Relaxed structures: TiNi

In TiNi at 7.5 GPa, every Ti atom was replaced by Zr, Nb or Ta. Each began in the structure of TiNi, and the atoms and the lattice relaxed at 7.5 GPa within its symmetry.

ZrNi (P4/nmm), at 7.5 GPa, relaxed in PBEsol (VASP):
{"group": "P4/nmm", "origin": 2, "cell": {"a": 3.199, "c": 5.934}, "sites": [["Ni", "2c", 0.25, 0.25, 0.8884], ["Zr", "2c", 0.25, 0.25, 0.3305]]}

NbNi (P4/nmm), at 7.5 GPa, relaxed in PBEsol (VASP):
{"group": "P4/nmm", "origin": 2, "cell": {"a": 3.102, "c": 5.664}, "sites": [["Nb", "2c", 0.25, 0.25, 0.3406], ["Ni", "2c", 0.25, 0.25, 0.885]]}

TaNi (P4/nmm), at 7.5 GPa, relaxed in PBEsol (VASP):
{"group": "P4/nmm", "origin": 2, "cell": {"a": 3.095, "c": 5.699}, "sites": [["Ni", "2c", 0.25, 0.25, 0.8857], ["Ta", "2c", 0.25, 0.25, 0.3404]]}
